Tetragonal NaCo4F13 from first principles

The starting structure is that of KSb4F13 (I-4), with Sb replaced by Co, and K replaced by Na.

VASP relaxed the atoms and the lattice in PBE+U, with PBE PAW potentials (F, Na_pv, Co), a 520 eV cutoff, Gaussian smearing of 0.05 eV, U = 3.32 eV on Co d and 5×5×5 k-points along the computed cell's own vectors. r2SCAN was run once at that geometry, with no U, from the same starting spins. The spins are collinear and spin–orbit coupling is left out, so no moment has an orbital part. An atom's moment is the part within a sphere round it, so the atoms' moments needn't add up to the cell's. In a test, such moments on V to Ni lay typically 0.2 to 0.4 μB from measured ordered moments. In a test, a search of spin orders like the one below ended with antiparallel spins for three in four known antiferromagnets, and with parallel ones for seven in eight ferromagnets.

Computing times, on virtual CPUs of a shared Intel Xeon server
Method | k-points | Work | Runs | Total CPU time
PBE+U (VASP) | 5×5×5 | 1 cell of 18 atoms, relaxed | 34 | 34 h
r2SCAN (VASP) | 5×5×5 | 1 cell of 18 atoms, fixed geometry | 1 | 2.4 h
A total includes any relaxation, mostly from another method's geometry, and further runs for band edges, spin states, other properties or references, whose cells and meshes can differ.

A machine-learned potential finds that the relaxed structure, once disturbed, distorts and gains about 43 meV per atom or more. The atoms moved far, or the cell changed much in shape, as it relaxed. So its bonds may not be those of the starting structure. The PBE+U formation energy is against the pure elements, each relaxed by the same method but with no U on Co. It includes the fitted corrections of Wang et al. (2021) that the Materials Project uses: −0.462 eV for each F and −1.638 eV for each Co. In a test on known compounds, such values lay typically 0.05 eV per atom from measured enthalpies, and over 0.18 in one case of ten. It doesn't show whether the crystal is stable against other compounds.

The crystal is tetragonal (I-4). Its 18-atom cell in JSON:
{"lattice_angstrom": [[-4.6736, 4.6736, 2.4163], [4.6736, -4.6736, 2.4163], [4.6736, 4.6736, -2.4163]], "species": ["F", "F", "F", "F", "F", "F", "F", "F", "F", "F", "F", "F", "F", "Na", "Co", "Co", "Co", "Co"], "fractional": [[0.2116, 0.5771, 0.1448], [0.9332, 0.7884, 0.3655], [0.4229, 0.5677, 0.6345], [0.4323, 0.0668, 0.8552], [0.9837, 0.7375, 0.014], [0.25, 0.75, 0.5], [0.9605, 0.3794, 0.7597], [0.7992, 0.0395, 0.4189], [0.6206, 0.3803, 0.5811], [0.6197, 0.2008, 0.2403], [0.7235, 0.9698, 0.986], [0.2625, 0.2765, 0.2462], [0.0302, 0.0163, 0.7538], [0.5, 0.5, 0.0], [0.7179, 0.9703, 0.686], [0.9681, 0.2821, 0.2523], [0.0297, 0.7157, 0.7477], [0.2843, 0.0319, 0.314]]}

Spin moments in μB, in the same order of atoms:
PBE+U: −0.27 0.27 0.27 −0.27 −0.05 0.00 0.07 −0.07 −0.07 0.07 −0.05 0.05 0.05 0.00 3.19 −3.19 −3.19 3.19
r2SCAN: −0.29 0.29 0.29 −0.29 −0.05 0.00 0.08 −0.08 −0.08 0.08 −0.05 0.05 0.05 0.00 3.15 −3.15 −3.15 3.15

Net spin moment of the 18-atom cell: PBE+U gives 0.00 μB, r2SCAN gives 0.00 μB
Formation energy: PBE+U gives −2.171 eV/atom
Volume: PBE+U gives 11.73 Å³ per atom

In PBE+U the state given has antiparallel spins that cancel, and a gap at the computed k-points. Its spins started with sizes of 4 μB on Co. The crystal was first relaxed from a start with parallel spins, and two other patterns of signs were then tried at that geometry. The lower lay 74 meV per atom of Co below the first state, so it was relaxed in its turn and is the one given. The first had parallel spins, with a net moment of 16.00 μB for this cell. An order that wasn't tried may lie lower. The same was done from low starting moments on Co, which ended 116 meV per atom higher, with up to 2.0 μB on Co. The relaxation kept the symmetry of the atoms and their starting spins. Any distortions of under 0.02 Å were then averaged out.